Relaxed structures: Cu3Al

Hydrostatic pressure was applied to Cu3Al. The atoms and the lattice relaxed at each pressure.

Cu3Al (Fm-3m), at 5 GPa, relaxed in r2SCAN (our DFT code):
{"group": "Fm-3m", "cell": {"a": 5.722}, "sites": [["Al", "4a", 0, 0, 0], ["Cu", "4b", 0, 0, 0.5], ["Cu", "8c", 0.25, 0.25, 0.25]]}

Cu3Al (Fm-3m), at 5 GPa, relaxed in PBEsol (our DFT code):
{"group": "Fm-3m", "cell": {"a": 5.708}, "sites": [["Al", "4a", 0, 0, 0], ["Cu", "4b", 0, 0, 0.5], ["Cu", "8c", 0.25, 0.25, 0.25]]}

Cu3Al (Fm-3m), at 5 GPa, relaxed in PBE (GPAW):
{"group": "Fm-3m", "cell": {"a": 5.801}, "sites": [["Al", "4a", 0, 0, 0], ["Cu", "4b", 0, 0, 0.5], ["Cu", "8c", 0.25, 0.25, 0.25]]}

Cu3Al (Fm-3m), at 10 GPa, relaxed in r2SCAN (our DFT code):
{"group": "Fm-3m", "cell": {"a": 5.671}, "sites": [["Al", "4a", 0, 0, 0], ["Cu", "4b", 0, 0, 0.5], ["Cu", "8c", 0.25, 0.25, 0.25]]}

Cu3Al (Fm-3m), at 10 GPa, relaxed in PBEsol (our DFT code):
{"group": "Fm-3m", "cell": {"a": 5.657}, "sites": [["Al", "4a", 0, 0, 0], ["Cu", "4b", 0, 0, 0.5], ["Cu", "8c", 0.25, 0.25, 0.25]]}

Cu3Al (Fm-3m), at 10 GPa, relaxed in PBE (GPAW):
{"group": "Fm-3m", "cell": {"a": 5.743}, "sites": [["Al", "4a", 0, 0, 0], ["Cu", "4b", 0, 0, 0.5], ["Cu", "8c", 0.25, 0.25, 0.25]]}

Cu3Al (Fm-3m), at 15 GPa, relaxed in r2SCAN (our DFT code):
{"group": "Fm-3m", "cell": {"a": 5.626}, "sites": [["Al", "4a", 0, 0, 0], ["Cu", "4b", 0, 0, 0.5], ["Cu", "8c", 0.25, 0.25, 0.25]]}

Cu3Al (Fm-3m), at 15 GPa, relaxed in PBEsol (our DFT code):
{"group": "Fm-3m", "cell": {"a": 5.612}, "sites": [["Al", "4a", 0, 0, 0], ["Cu", "4b", 0, 0, 0.5], ["Cu", "8c", 0.25, 0.25, 0.25]]}

Cu3Al (Fm-3m), at 15 GPa, relaxed in PBE (GPAW):
{"group": "Fm-3m", "cell": {"a": 5.692}, "sites": [["Al", "4a", 0, 0, 0], ["Cu", "4b", 0, 0, 0.5], ["Cu", "8c", 0.25, 0.25, 0.25]]}

Cu3Al (Fm-3m), at 20 GPa, relaxed in r2SCAN (our DFT code):
{"group": "Fm-3m", "cell": {"a": 5.585}, "sites": [["Al", "4a", 0, 0, 0], ["Cu", "4b", 0, 0, 0.5], ["Cu", "8c", 0.25, 0.25, 0.25]]}

Cu3Al (Fm-3m), at 20 GPa, relaxed in PBEsol (our DFT code):
{"group": "Fm-3m", "cell": {"a": 5.572}, "sites": [["Al", "4a", 0, 0, 0], ["Cu", "4b", 0, 0, 0.5], ["Cu", "8c", 0.25, 0.25, 0.25]]}

Cu3Al (Fm-3m), at 20 GPa, relaxed in PBE (GPAW):
{"group": "Fm-3m", "cell": {"a": 5.647}, "sites": [["Al", "4a", 0, 0, 0], ["Cu", "4b", 0, 0, 0.5], ["Cu", "8c", 0.25, 0.25, 0.25]]}
